Crystal record: Na6AuCuO4 (Cmmm)

The starting structure is that of Na3AuO2 (P4_2/mnm), with half of the Au replaced by Cu in one ordered arrangement.

How was it computed?
The geometry is from PBE (our DFT code, 420 eV cutoff) under symmetry constraints. Single-point runs followed with the hybrid HSEsol (VASP). Values from the machine-learned potential MACE-MPA-0 and r2SCAN (our DFT code) follow a separate relaxation.

Computing times, on virtual CPUs of a shared Intel Xeon (Granite Rapids) server
Method | k-points | One run
PBE (our DFT code) | 2×2×5 | 2 min on 1 CPU
r2SCAN (our DFT code) | 2×2×5 | 68 s on 1 CPU
HSEsol (VASP) | 1×1×3 | not given
MACE-MPA-0 | n/a | under 1 s on 1 CPU
One run is the wall time to compute the 24-atom cell from scratch, at fixed geometry with those k-points, plus any analysis of its bands, orbitals and charges, which differs between methods.

Where are the atoms?
The crystal is orthorhombic, Cmmm (No. 65), with a = 13.469 Å, b = 13.855 Å, c = 4.628 Å. Its sites are O 8p (0.1666, 0.1456, 0), 8q (0.1344, 0.3355, 1/2); Na 4h (0.3519, 0, 1/2), 8p (0.1615, 0.3190, 0), 8q (0.1838, 0.1676, 1/2), 4i (0, 0.1525, 0); Cu 4j (0, 0.3324, 1/2); Au 4g (0.1707, 0, 0).

What does the calculation predict?
Band gap (eV): PBE gives 1.50, HSEsol gives 2.96, r2SCAN gives 1.82
Formation energy (eV/atom): PBE gives −1.107, MACE-MPA-0 gives −1.208, r2SCAN gives −1.219
Volume per atom (Å³): PBE gives 17.99, MACE-MPA-0 gives 17.93, r2SCAN gives 17.22
Bulk modulus (GPa): PBE gives 39, MACE-MPA-0 gives 38
Harmonic-mean electron mass (m_e): PBE gives 1.053, r2SCAN gives 1.377
Shear modulus (GPa): PBE gives 15, MACE-MPA-0 gives 15

In PBE the gap is direct; the valence edge is mainly O p and Cu d.

What is known of its stability?
At 0 K, PBE finds no imaginary vibration at the zone centre.